Relaxed structures: Sn3Ge8Pb

Biaxial strain was applied to Sn3Ge8Pb in the (11-20) plane. Positive strain is tensile. Indices refer to the conventional cell of the ordered crystal (P3m1). The atoms and the rest of the lattice relaxed, so that the only stress is the imposed one.

Sn3Ge8Pb (P3m1), relaxed in rVV10 (VASP):
{"group": "P3m1", "cell": {"a": 4.334, "c": 21.745}, "sites": [["Ge", "1a", 0, 0, 0.1528], ["Ge", "1a", 0, 0, 0.3592], ["Ge", "1a", 0, 0, 0.4763], ["Ge", "1a", 0, 0, 0.6831], ["Ge", "1a", 0, 0, 0.8001], ["Ge", "1c", "2/3", "1/3", 0.3235], ["Ge", "1c", "2/3", "1/3", 0.6473], ["Ge", "1c", "2/3", "1/3", 0.9696], ["Pb", "1a", 0, 0, 0.0236], ["Sn", "1c", "2/3", "1/3", 0.1977], ["Sn", "1c", "2/3", "1/3", 0.5215], ["Sn", "1c", "2/3", "1/3", 0.8453]]}

Sn3Ge8Pb (P3m1), relaxed in optPBE-vdW (VASP):
{"group": "P3m1", "cell": {"a": 4.312, "c": 21.436}, "sites": [["Ge", "1a", 0, 0, 0.1519], ["Ge", "1a", 0, 0, 0.359], ["Ge", "1a", 0, 0, 0.4768], ["Ge", "1a", 0, 0, 0.6834], ["Ge", "1a", 0, 0, 0.8013], ["Ge", "1c", "2/3", "1/3", 0.3232], ["Ge", "1c", "2/3", "1/3", 0.6476], ["Ge", "1c", "2/3", "1/3", 0.9714], ["Pb", "1a", 0, 0, 0.0224], ["Sn", "1c", "2/3", "1/3", 0.1962], ["Sn", "1c", "2/3", "1/3", 0.521], ["Sn", "1c", "2/3", "1/3", 0.8458]]}

Sn3Ge8Pb (P3m1), relaxed in r2SCAN+rVV10 (our DFT code):
{"group": "P3m1", "cell": {"a": 4.218, "c": 20.951}, "sites": [["Ge", "1a", 0, 0, 0.1513], ["Ge", "1a", 0, 0, 0.3586], ["Ge", "1a", 0, 0, 0.4765], ["Ge", "1a", 0, 0, 0.6838], ["Ge", "1a", 0, 0, 0.8017], ["Ge", "1c", "2/3", "1/3", 0.3228], ["Ge", "1c", "2/3", "1/3", 0.6479], ["Ge", "1c", "2/3", "1/3", 0.9721], ["Pb", "1a", 0, 0, 0.0221], ["Sn", "1c", "2/3", "1/3", 0.1957], ["Sn", "1c", "2/3", "1/3", 0.5212], ["Sn", "1c", "2/3", "1/3", 0.8463]]}

Sn3Ge8Pb (P3m1), relaxed in rev-vdW-DF2 (CP2K):
{"group": "P3m1", "cell": {"a": 4.314, "c": 21.487}, "sites": [["Ge", "1a", 0, 0, 0.1514], ["Ge", "1a", 0, 0, 0.3589], ["Ge", "1a", 0, 0, 0.4765], ["Ge", "1a", 0, 0, 0.6836], ["Ge", "1a", 0, 0, 0.8011], ["Ge", "1c", "2/3", "1/3", 0.3231], ["Ge", "1c", "2/3", "1/3", 0.6476], ["Ge", "1c", "2/3", "1/3", 0.9718], ["Pb", "1a", 0, 0, 0.0224], ["Sn", "1c", "2/3", "1/3", 0.1963], ["Sn", "1c", "2/3", "1/3", 0.5211], ["Sn", "1c", "2/3", "1/3", 0.8462]]}

Sn3Ge8Pb (P3m1), -0.75% biaxial strain in the (11-20) plane, relaxed in r2SCAN (our DFT code):
{"group": "Cm", "cell": {"a": 7.285, "b": 4.254, "c": 20.877, "beta": 90.0}, "sites": [["Ge", "2a", 0.0002, 0, 0.6837], ["Ge", "2a", 0.0002, 0, 0.3585], ["Ge", "2a", 0.0008, 0, 0.8019], ["Ge", "2a", 0.0009, 0, 0.4767], ["Ge", "2a", 0.0011, 0, 0.1515], ["Ge", "2a", 0.1654, 0.5, 0.9723], ["Ge", "2a", 0.1661, 0.5, 0.648], ["Ge", "2a", 0.1661, 0.5, 0.3229], ["Pb", "2a", 0.0002, 0, 0.0219], ["Sn", "2a", 0.1662, 0.5, 0.8462], ["Sn", "2a", 0.1662, 0.5, 0.521], ["Sn", "2a", 0.1665, 0.5, 0.1955]]}

Sn3Ge8Pb (P3m1), -0.75% biaxial strain in the (11-20) plane, relaxed in PBEsol (our DFT code):
{"group": "Cm", "cell": {"a": 7.253, "b": 4.254, "c": 20.942, "beta": 90.0}, "sites": [["Ge", "2a", 0.0004, 0, 0.152], ["Ge", "2a", 0.0009, 0, 0.3586], ["Ge", "2a", 0.0014, 0, 0.6829], ["Ge", "2a", 0.002, 0, 0.8007], ["Ge", "2a", 0.0023, 0, 0.4765], ["Ge", "2a", 0.1631, 0.5, 0.9712], ["Ge", "2a", 0.1657, 0.5, 0.3237], ["Ge", "2a", 0.166, 0.5, 0.6478], ["Pb", "2a", 0.0002, 0, 0.0229], ["Sn", "2a", 0.1648, 0.5, 0.1969], ["Sn", "2a", 0.1664, 0.5, 0.8457], ["Sn", "2a", 0.1668, 0.5, 0.5212]]}

Sn3Ge8Pb (P3m1), -0.75% biaxial strain in the (11-20) plane, relaxed in rVV10 (VASP):
{"group": "Cm", "cell": {"a": 7.45, "b": 4.361, "c": 21.586, "beta": 90.0}, "sites": [["Ge", "2a", 0.0006, 0, 0.8004], ["Ge", "2a", 0.0014, 0, 0.3589], ["Ge", "2a", 0.0017, 0, 0.1527], ["Ge", "2a", 0.0019, 0, 0.4765], ["Ge", "2a", 0.1644, 0.5, 0.9701], ["Ge", "2a", 0.1651, 0.5, 0.6474], ["Ge", "2a", 0.1665, 0.5, 0.3235], ["Ge", "2a", 0.4999, 0.5, 0.683], ["Pb", "2a", 0.0005, 0, 0.0234], ["Sn", "2a", 0.1655, 0.5, 0.8454], ["Sn", "2a", 0.1659, 0.5, 0.5214], ["Sn", "2a", 0.1666, 0.5, 0.1973]]}

Sn3Ge8Pb (P3m1), -0.75% biaxial strain in the (11-20) plane, relaxed in r2SCAN+rVV10 (our DFT code):
{"group": "Cm", "cell": {"a": 7.252, "b": 4.235, "c": 20.793, "beta": 90.0}, "sites": [["Ge", "2a", 0.0001, 0, 0.6836], ["Ge", "2a", 0.0002, 0, 0.3583], ["Ge", "2a", 0.0009, 0, 0.8018], ["Ge", "2a", 0.001, 0, 0.4766], ["Ge", "2a", 0.0012, 0, 0.1514], ["Ge", "2a", 0.1653, 0.5, 0.9723], ["Ge", "2a", 0.166, 0.5, 0.6481], ["Ge", "2a", 0.1661, 0.5, 0.3229], ["Pb", "2a", 0.0001, 0, 0.022], ["Sn", "2a", 0.1662, 0.5, 0.8463], ["Sn", "2a", 0.1663, 0.5, 0.5211], ["Sn", "2a", 0.1665, 0.5, 0.1956]]}

Sn3Ge8Pb (P3m1), -1.5% biaxial strain in the (11-20) plane, relaxed in r2SCAN (our DFT code):
{"group": "Cm", "cell": {"a": 7.23, "b": 4.27, "c": 20.719, "beta": 90.0}, "sites": [["Ge", "2a", 0.0003, 0, 0.6835], ["Ge", "2a", 0.0003, 0, 0.3582], ["Ge", "2a", 0.0019, 0, 0.802], ["Ge", "2a", 0.002, 0, 0.4768], ["Ge", "2a", 0.0024, 0, 0.1516], ["Ge", "2a", 0.1639, 0.5, 0.9725], ["Ge", "2a", 0.1653, 0.5, 0.6482], ["Ge", "2a", 0.1654, 0.5, 0.323], ["Pb", "2a", 0.0002, 0, 0.0218], ["Sn", "2a", 0.1658, 0.5, 0.8461], ["Sn", "2a", 0.166, 0.5, 0.5209], ["Sn", "2a", 0.1664, 0.5, 0.1954]]}

Sn3Ge8Pb (P3m1), -1.5% biaxial strain in the (11-20) plane, relaxed in PBEsol (our DFT code):
{"group": "Cm", "cell": {"a": 7.198, "b": 4.275, "c": 20.784, "beta": 90.0}, "sites": [["Ge", "2a", 0.001, 0, 0.3583], ["Ge", "2a", 0.0016, 0, 0.6827], ["Ge", "2a", 0.0017, 0, 0.152], ["Ge", "2a", 0.0034, 0, 0.801], ["Ge", "2a", 0.0036, 0, 0.4767], ["Ge", "2a", 0.1617, 0.5, 0.9716], ["Ge", "2a", 0.1645, 0.5, 0.3237], ["Ge", "2a", 0.165, 0.5, 0.648], ["Pb", "2a", 0.0003, 0, 0.0227], ["Sn", "2a", 0.1645, 0.5, 0.1965], ["Sn", "2a", 0.1662, 0.5, 0.8457], ["Sn", "2a", 0.1666, 0.5, 0.521]]}

Sn3Ge8Pb (P3m1), -1.5% biaxial strain in the (11-20) plane, relaxed in rVV10 (VASP):
{"group": "Cm", "cell": {"a": 7.394, "b": 4.389, "c": 21.423, "beta": 90.0}, "sites": [["Ge", "2a", 0.0006, 0, 0.683], ["Ge", "2a", 0.0019, 0, 0.3586], ["Ge", "2a", 0.0023, 0, 0.801], ["Ge", "2a", 0.0028, 0, 0.1526], ["Ge", "2a", 0.0034, 0, 0.4767], ["Ge", "2a", 0.1618, 0.5, 0.9707], ["Ge", "2a", 0.1643, 0.5, 0.6477], ["Ge", "2a", 0.1655, 0.5, 0.3234], ["Pb", "2a", 0.0008, 0, 0.023], ["Sn", "2a", 0.1652, 0.5, 0.8455], ["Sn", "2a", 0.1656, 0.5, 0.5212], ["Sn", "2a", 0.1658, 0.5, 0.1967]]}

Sn3Ge8Pb (P3m1), -1.5% biaxial strain in the (11-20) plane, relaxed in r2SCAN+rVV10 (our DFT code):
{"group": "Cm", "cell": {"a": 7.197, "b": 4.253, "c": 20.636, "beta": 90.0}, "sites": [["Ge", "2a", 0.0003, 0, 0.6834], ["Ge", "2a", 0.0004, 0, 0.3581], ["Ge", "2a", 0.0021, 0, 0.4767], ["Ge", "2a", 0.0022, 0, 0.802], ["Ge", "2a", 0.0026, 0, 0.1515], ["Ge", "2a", 0.1636, 0.5, 0.9725], ["Ge", "2a", 0.1651, 0.5, 0.6482], ["Ge", "2a", 0.1653, 0.5, 0.323], ["Pb", "2a", 0.0001, 0, 0.0219], ["Sn", "2a", 0.1659, 0.5, 0.521], ["Sn", "2a", 0.166, 0.5, 0.8462], ["Sn", "2a", 0.1664, 0.5, 0.1954]]}

Sn3Ge8Pb (P3m1), -2.25% biaxial strain in the (11-20) plane, relaxed in r2SCAN (our DFT code):
{"group": "Cm", "cell": {"a": 7.175, "b": 4.291, "c": 20.562, "beta": 90.0}, "sites": [["Ge", "2a", 0.0006, 0, 0.358], ["Ge", "2a", 0.0006, 0, 0.6833], ["Ge", "2a", 0.0032, 0, 0.4769], ["Ge", "2a", 0.0034, 0, 0.8021], ["Ge", "2a", 0.004, 0, 0.1518], ["Ge", "2a", 0.1618, 0.5, 0.9726], ["Ge", "2a", 0.1644, 0.5, 0.3232], ["Ge", "2a", 0.1644, 0.5, 0.6484], ["Pb", "2a", 0.0001, 0, 0.0218], ["Sn", "2a", 0.1656, 0.5, 0.5208], ["Sn", "2a", 0.1657, 0.5, 0.846], ["Sn", "2a", 0.1662, 0.5, 0.1953]]}

Sn3Ge8Pb (P3m1), -2.25% biaxial strain in the (11-20) plane, relaxed in PBEsol (our DFT code):
{"group": "Cm", "cell": {"a": 7.143, "b": 4.305, "c": 20.625, "beta": 90.0}, "sites": [["Ge", "2a", 0.0021, 0, 0.6824], ["Ge", "2a", 0.0024, 0, 0.3579], ["Ge", "2a", 0.0027, 0, 0.1523], ["Ge", "2a", 0.0057, 0, 0.801], ["Ge", "2a", 0.0057, 0, 0.4766], ["Ge", "2a", 0.1585, 0.5, 0.9717], ["Ge", "2a", 0.1634, 0.5, 0.6483], ["Ge", "2a", 0.1636, 0.5, 0.324], ["Pb", "2a", 0.4998, 0.5, 0.0227], ["Sn", "2a", 0.1635, 0.5, 0.1965], ["Sn", "2a", 0.1662, 0.5, 0.521], ["Sn", "2a", 0.1664, 0.5, 0.8455]]}

Sn3Ge8Pb (P3m1), -2.25% biaxial strain in the (11-20) plane, relaxed in rVV10 (VASP):
{"group": "Cm", "cell": {"a": 7.337, "b": 4.414, "c": 21.259, "beta": 90.0}, "sites": [["Ge", "2a", 0.0009, 0, 0.6828], ["Ge", "2a", 0.0025, 0, 0.3583], ["Ge", "2a", 0.0041, 0, 0.1527], ["Ge", "2a", 0.0041, 0, 0.8012], ["Ge", "2a", 0.005, 0, 0.4768], ["Ge", "2a", 0.1593, 0.5, 0.971], ["Ge", "2a", 0.1631, 0.5, 0.6479], ["Ge", "2a", 0.1645, 0.5, 0.3235], ["Pb", "2a", 0.0004, 0, 0.0229], ["Sn", "2a", 0.1653, 0.5, 0.8454], ["Sn", "2a", 0.1654, 0.5, 0.1965], ["Sn", "2a", 0.1655, 0.5, 0.5211]]}

Sn3Ge8Pb (P3m1), -2.25% biaxial strain in the (11-20) plane, relaxed in optPBE-vdW (VASP):
{"group": "Cm", "cell": {"a": 7.299, "b": 4.376, "c": 20.959, "beta": 90.0}, "sites": [["Ge", "2a", 0.0012, 0, 0.3583], ["Ge", "2a", 0.0012, 0, 0.6828], ["Ge", "2a", 0.0031, 0, 0.1523], ["Ge", "2a", 0.0048, 0, 0.8015], ["Ge", "2a", 0.005, 0, 0.4771], ["Ge", "2a", 0.1593, 0.5, 0.9718], ["Ge", "2a", 0.1638, 0.5, 0.6481], ["Ge", "2a", 0.164, 0.5, 0.3237], ["Pb", "2a", 0.4992, 0.5, 0.0223], ["Sn", "2a", 0.1649, 0.5, 0.196], ["Sn", "2a", 0.1665, 0.5, 0.8455], ["Sn", "2a", 0.1669, 0.5, 0.5207]]}

Sn3Ge8Pb (P3m1), -2.25% biaxial strain in the (11-20) plane, relaxed in r2SCAN+rVV10 (our DFT code):
{"group": "Cm", "cell": {"a": 7.142, "b": 4.279, "c": 20.479, "beta": 90.0}, "sites": [["Ge", "2a", 0.001, 0, 0.683], ["Ge", "2a", 0.0012, 0, 0.3578], ["Ge", "2a", 0.004, 0, 0.1519], ["Ge", "2a", 0.0041, 0, 0.8018], ["Ge", "2a", 0.0042, 0, 0.4768], ["Ge", "2a", 0.1605, 0.5, 0.9724], ["Ge", "2a", 0.1639, 0.5, 0.6484], ["Ge", "2a", 0.1641, 0.5, 0.3234], ["Pb", "2a", 0.4995, 0.5, 0.0221], ["Sn", "2a", 0.1658, 0.5, 0.1956], ["Sn", "2a", 0.1659, 0.5, 0.8459], ["Sn", "2a", 0.166, 0.5, 0.5208]]}

Sn3Ge8Pb (P3m1), -2.25% biaxial strain in the (11-20) plane, relaxed in rev-vdW-DF2 (CP2K):
{"group": "Cm", "cell": {"a": 7.3, "b": 4.38, "c": 21.03, "beta": 90.0}, "sites": [["Ge", "2a", 0.0014, 0, 0.6832], ["Ge", "2a", 0.0017, 0, 0.3581], ["Ge", "2a", 0.0029, 0, 0.1515], ["Ge", "2a", 0.0041, 0, 0.8019], ["Ge", "2a", 0.0045, 0, 0.4768], ["Ge", "2a", 0.1602, 0.5, 0.9726], ["Ge", "2a", 0.1639, 0.5, 0.6481], ["Ge", "2a", 0.1643, 0.5, 0.3232], ["Pb", "2a", 0.5, 0.5, 0.022], ["Sn", "2a", 0.1648, 0.5, 0.1956], ["Sn", "2a", 0.1659, 0.5, 0.8461], ["Sn", "2a", 0.1662, 0.5, 0.5209]]}

Sn3Ge8Pb (P3m1), -2.25% biaxial strain in the (11-20) plane, other dimensions held, relaxed in r2SCAN (our DFT code):
{"group": "Cm", "cell": {"a": 7.175, "b": 4.238, "c": 20.562, "beta": 90.0}, "sites": [["Ge", "2a", 0.0003, 0, 0.6833], ["Ge", "2a", 0.0003, 0, 0.3581], ["Ge", "2a", 0.0021, 0, 0.4767], ["Ge", "2a", 0.0023, 0, 0.8019], ["Ge", "2a", 0.0025, 0, 0.1516], ["Ge", "2a", 0.1637, 0.5, 0.9724], ["Ge", "2a", 0.1652, 0.5, 0.6483], ["Ge", "2a", 0.1652, 0.5, 0.3231], ["Pb", "2a", 0.0001, 0, 0.022], ["Sn", "2a", 0.1659, 0.5, 0.521], ["Sn", "2a", 0.1661, 0.5, 0.8461], ["Sn", "2a", 0.1663, 0.5, 0.1955]]}

Sn3Ge8Pb (P3m1), -2.25% biaxial strain in the (11-20) plane, other dimensions held, relaxed in PBEsol (our DFT code):
{"group": "Cm", "cell": {"a": 7.143, "b": 4.219, "c": 20.625, "beta": 90.0}, "sites": [["Ge", "2a", 0.0008, 0, 0.3582], ["Ge", "2a", 0.0014, 0, 0.6826], ["Ge", "2a", 0.0016, 0, 0.152], ["Ge", "2a", 0.0032, 0, 0.4764], ["Ge", "2a", 0.0033, 0, 0.8007], ["Ge", "2a", 0.1618, 0.5, 0.9714], ["Ge", "2a", 0.1648, 0.5, 0.3238], ["Ge", "2a", 0.1652, 0.5, 0.648], ["Pb", "2a", 0.4996, 0.5, 0.023], ["Sn", "2a", 0.165, 0.5, 0.1969], ["Sn", "2a", 0.1666, 0.5, 0.8458], ["Sn", "2a", 0.1668, 0.5, 0.5212]]}

Sn3Ge8Pb (P3m1), -2.25% biaxial strain in the (11-20) plane, other dimensions held, relaxed in rVV10 (VASP):
{"group": "Cm", "cell": {"a": 7.337, "b": 4.334, "c": 21.259, "beta": 90.0}, "sites": [["Ge", "2a", 0.0004, 0, 0.6828], ["Ge", "2a", 0.0019, 0, 0.8007], ["Ge", "2a", 0.002, 0, 0.3585], ["Ge", "2a", 0.0025, 0, 0.1525], ["Ge", "2a", 0.0032, 0, 0.4765], ["Ge", "2a", 0.1619, 0.5, 0.9706], ["Ge", "2a", 0.1645, 0.5, 0.6477], ["Ge", "2a", 0.166, 0.5, 0.3235], ["Pb", "2a", 0.0002, 0, 0.0232], ["Sn", "2a", 0.1653, 0.5, 0.8456], ["Sn", "2a", 0.1659, 0.5, 0.5214], ["Sn", "2a", 0.1661, 0.5, 0.197]]}

Sn3Ge8Pb (P3m1), -2.25% biaxial strain in the (11-20) plane, other dimensions held, relaxed in r2SCAN+rVV10 (our DFT code):
{"group": "Cm", "cell": {"a": 7.142, "b": 4.218, "c": 20.479, "beta": 90.0}, "sites": [["Ge", "2a", 0.0002, 0, 0.6832], ["Ge", "2a", 0.0003, 0, 0.358], ["Ge", "2a", 0.0023, 0, 0.4766], ["Ge", "2a", 0.0025, 0, 0.8018], ["Ge", "2a", 0.0029, 0, 0.1515], ["Ge", "2a", 0.1632, 0.5, 0.9724], ["Ge", "2a", 0.165, 0.5, 0.6483], ["Ge", "2a", 0.1651, 0.5, 0.3232], ["Pb", "2a", 0.4997, 0.5, 0.0221], ["Sn", "2a", 0.1661, 0.5, 0.5211], ["Sn", "2a", 0.1662, 0.5, 0.8462], ["Sn", "2a", 0.1666, 0.5, 0.1956]]}
